Relaxed structures: PbO2

The amount of Nb in PbO2 was varied, by putting it in place of one Pb atom in cells of 24 and 12 atoms. In each cell the atoms and the lattice relaxed.

Nb substituting for Pb in PbO2 (Pnma), 12.5% Nb, relaxed in r2SCAN (VASP):
24
Lattice="-0.101 3.5725 -5.6626 -0.101 -3.5725 -5.6626 -7.9793 0 -0.1462" pbc="T T T"
O -7.011 -0.719 -9.524
Pb -2.838 0.893 -9.413
O -5.112 0.893 -9.062
O -3.291 -0.942 -7.96
O -1.273 0.893 -7.864
Pb -5.444 -0.861 -7.676
Pb -1.389 -0.917 -6.602
Pb -1.389 2.703 -6.602
O -7.196 -1.06 -6.484
O -7.196 2.846 -6.484
O -5.221 0.893 -6.289
O -5.258 -2.679 -6.092
O -0.898 0.893 -5.157
O -0.819 -2.679 -5.104
O -2.942 -0.899 -5.039
O -2.942 2.685 -5.039
Nb -6.739 -2.679 -4.924
Pb -6.797 0.893 -4.85
O -6.91 -1.067 -3.861
Pb -2.753 0.893 -3.746
O -5.124 0.893 -3.308
O -3.19 -0.845 -2.297
O -1.102 0.893 -2.267
Pb -5.343 -0.925 -2.013

Nb substituting for Pb in PbO2 (Pnma), 12.5% Nb, relaxed in PBEsol (VASP):
24
Lattice="-0.0762 3.5551 -5.6584 -0.0762 -3.5551 -5.6584 -7.9862 0 -0.1109" pbc="T T T"
O -6.97 -0.726 -9.484
Pb -2.79 0.889 -9.375
O -5.09 0.889 -9.069
O -3.256 -0.921 -7.936
O -1.206 0.889 -7.847
Pb -5.431 -0.858 -7.669
Pb -1.374 -0.91 -6.567
Pb -1.374 2.687 -6.567
O -7.174 -1.026 -6.418
O -7.174 2.804 -6.418
O -5.166 0.889 -6.291
O -5.257 -2.666 -6.094
O -0.784 -2.666 -5.082
O -0.902 0.889 -5.131
O -2.943 -0.906 -5.02
O -2.943 2.683 -5.02
Nb -6.711 -2.666 -4.892
Pb -6.771 0.889 -4.871
O -6.894 -1.051 -3.825
Pb -2.738 0.889 -3.718
O -5.091 0.889 -3.31
O -3.18 -0.857 -2.278
O -1.091 0.889 -2.237
Pb -5.355 -0.92 -2.011

Nb substituting for Pb in PbO2 (Pnma), 25% Nb, relaxed in r2SCAN (VASP):
12
Lattice="0 3.5591 0 0.063 0 5.7128 8.0166 0 0.0915" pbc="T T T"
O 7.418 0.89 0.664
O 5.25 2.669 0.692
Nb 1.328 0.89 0.905
O 1.199 2.669 1.784
Pb 5.358 0.89 2.024
O 2.755 0.89 2.538
O 4.817 2.669 3.477
O 6.97 0.89 3.588
Pb 2.713 2.669 3.83
Pb 6.824 2.669 4.861
O 0.993 2.669 5.037
O 2.854 0.89 5.426

Nb substituting for Pb in PbO2 (Pnma), 25% Nb, relaxed in PBEsol (VASP):
12
Lattice="0 3.5355 0 0.0455 0 5.7059 7.9944 0 0.0671" pbc="T T T"
O 7.374 0.884 0.654
O 5.193 2.652 0.714
Nb 1.334 0.884 0.868
O 1.193 2.652 1.776
Pb 5.349 0.884 2.04
O 2.798 0.884 2.451
O 4.814 2.652 3.485
O 6.961 0.884 3.572
Pb 2.67 2.652 3.781
Pb 6.765 2.652 4.869
O 0.965 2.652 5.062
O 2.823 0.884 5.366
